Relaxed structures: Cd2SSe

One point defect at a time was put into Cd2SSe: Se vacancy; Cd vacancy; Cd interstitial. The perfect cell has 32 atoms. Its lattice was held, and the atoms relaxed.

A neutral Se vacancy in Cd2SSe (I41/amd), 32-atom cell, relaxed in r2SCAN:
{"group": "I-42m", "cell": {"a": 7.885, "c": 22.262}, "sites": [["Cd", "4e", 0, 0, 0.1355], ["Cd", "4e", 0, 0, 0.3739], ["Cd", "8h", 0, 0.5, 0.1213], ["Cd", "8i", 0.2477, 0.2477, 0.4963], ["Cd", "8i", 0.25, 0.25, 0.7535], ["S", "4c", 0, 0.5, 0], ["S", "4e", 0, 0, 0.2552], ["S", "8i", 0.2442, 0.2442, 0.8777], ["Se", "2b", 0, 0, 0.5], ["Se", "4d", 0, 0.5, 0.25], ["Se", "8i", 0.2434, 0.2434, 0.121]]}

A neutral Se vacancy in Cd2SSe (I41/amd), 32-atom cell, relaxed in PBEsol:
{"group": "I-42m", "cell": {"a": 7.805, "c": 22.033}, "sites": [["Cd", "4e", 0, 0, 0.1356], ["Cd", "4e", 0, 0, 0.374], ["Cd", "8h", 0, 0.5, 0.1215], ["Cd", "8i", 0.2474, 0.2474, 0.4962], ["Cd", "8i", 0.2499, 0.2499, 0.7534], ["S", "4c", 0, 0.5, 0], ["S", "4e", 0, 0, 0.2557], ["S", "8i", 0.2433, 0.2433, 0.8779], ["Se", "2b", 0, 0, 0.5], ["Se", "4d", 0, 0.5, 0.25], ["Se", "8i", 0.2436, 0.2436, 0.1207]]}

A neutral Cd vacancy in Cd2SSe (I41/amd), 32-atom cell, relaxed in r2SCAN:
31
Lattice="5.5758 -5.5758 0 5.5758 5.5758 0 -5.5758 0 11.1309" pbc="T T T"
S 2.788 -2.788 0.002
S 2.788 2.788 0.002
Se 0 0 0.139
Cd 2.8 0 0.055
Se 5.576 0 0.081
Cd 8.352 0 0.055
Cd 2.788 -2.788 2.696
Cd 2.788 2.788 2.696
Se 5.576 -2.783 2.779
S 2.797 0 2.779
Cd 5.576 0 2.831
S 8.355 0 2.779
Se 5.576 2.783 2.779
Cd 0 0 2.896
S 0 0 5.471
Cd 2.768 0 5.503
S 5.576 0 5.474
Cd 8.384 0 5.503
Se 2.788 -2.788 5.553
Se 2.788 2.788 5.553
Cd 0 -2.737 5.691
Cd 0 2.737 5.691
Se -2.832 0 8.35
Se 2.832 0 8.35
Cd 5.576 0 8.261
S 0 -2.959 8.356
Cd 2.788 -2.788 8.423
Cd 2.788 2.788 8.423
S 0 2.959 8.356
Cd 0 -2.768 11.018
Cd 0 2.768 11.018

A neutral Cd vacancy in Cd2SSe (I41/amd), 32-atom cell, relaxed in PBEsol:
31
Lattice="5.519 -5.519 0 5.519 5.519 0 -5.519 0 11.0164" pbc="T T T"
S 2.76 -2.76 0.001
S 2.76 2.76 0.001
Se 0 0 0.145
Cd 2.77 0 0.053
Se 5.519 0 0.081
Cd 8.268 0 0.053
Cd 2.76 -2.76 2.666
Cd 2.76 2.76 2.666
Se 5.519 -2.755 2.753
S 2.768 0 2.75
Cd 5.519 0 2.799
S 8.27 0 2.75
Se 5.519 2.755 2.753
Cd 0 0 2.876
S 0 0 5.425
Cd 2.741 0 5.446
S 5.519 0 5.416
Cd 8.297 0 5.446
Se 2.759 -2.76 5.492
Se 2.759 2.76 5.492
Cd 0 -2.713 5.632
Cd 0 2.713 5.632
Cd 5.519 0 8.18
S 0 -2.929 8.27
Cd 2.76 -2.76 8.334
Se -2.799 0 8.261
Se 2.799 0 8.261
Cd 2.76 2.76 8.334
S 0 2.929 8.27
Cd 0 -2.741 10.905
Cd 0 2.741 10.905

A neutral Cd interstitial in Cd2SSe (I41/amd), 32-atom cell, relaxed in r2SCAN:
{"group": "C2", "cell": {"a": 11.152, "b": 11.152, "c": 12.449, "beta": 116.61}, "sites": [["Cd", "2a", 0, 0.6574, 0], ["Cd", "4c", 0.0676, 0.311, 0.3814], ["Cd", "4c", 0.0683, 0.8132, 0.3865], ["Cd", "4c", 0.069, 0.0642, 0.8798], ["Cd", "4c", 0.0867, 0.5486, 0.8487], ["Cd", "4c", 0.1874, 0.3164, 0.1327], ["Cd", "4c", 0.1885, 0.0657, 0.6254], ["Cd", "4c", 0.1943, 0.5676, 0.6305], ["Cd", "4c", 0.2039, 0.8323, 0.1487], ["S", "4c", 0.1739, 0.0688, 0.1236], ["S", "4c", 0.1847, 0.3148, 0.6214], ["S", "4c", 0.188, 0.8111, 0.6261], ["S", "4c", 0.2073, 0.5531, 0.1388], ["Se", "4c", 0.0616, 0.8133, 0.8699], ["Se", "4c", 0.0626, 0.0617, 0.3762], ["Se", "4c", 0.0662, 0.3123, 0.8779], ["Se", "4c", 0.0669, 0.5626, 0.3833]]}

A neutral Cd interstitial in Cd2SSe (I41/amd), 32-atom cell, relaxed in PBEsol:
{"group": "C2", "cell": {"a": 11.038, "b": 11.038, "c": 12.322, "beta": 116.61}, "sites": [["Cd", "2a", 0, 0.6585, 0], ["Cd", "4c", 0.0672, 0.311, 0.3807], ["Cd", "4c", 0.069, 0.8129, 0.3871], ["Cd", "4c", 0.0702, 0.0639, 0.8801], ["Cd", "4c", 0.0875, 0.5488, 0.8488], ["Cd", "4c", 0.1864, 0.3163, 0.1327], ["Cd", "4c", 0.1887, 0.0663, 0.6252], ["Cd", "4c", 0.1946, 0.5674, 0.632], ["Cd", "4c", 0.2027, 0.8328, 0.1483], ["S", "4c", 0.1719, 0.0695, 0.1224], ["S", "4c", 0.1843, 0.3149, 0.6211], ["S", "4c", 0.1882, 0.8111, 0.6263], ["S", "4c", 0.2073, 0.552, 0.1394], ["Se", "4c", 0.0622, 0.8135, 0.8682], ["Se", "4c", 0.0623, 0.0616, 0.3757], ["Se", "4c", 0.0672, 0.312, 0.8785], ["Se", "4c", 0.0674, 0.5623, 0.384]]}
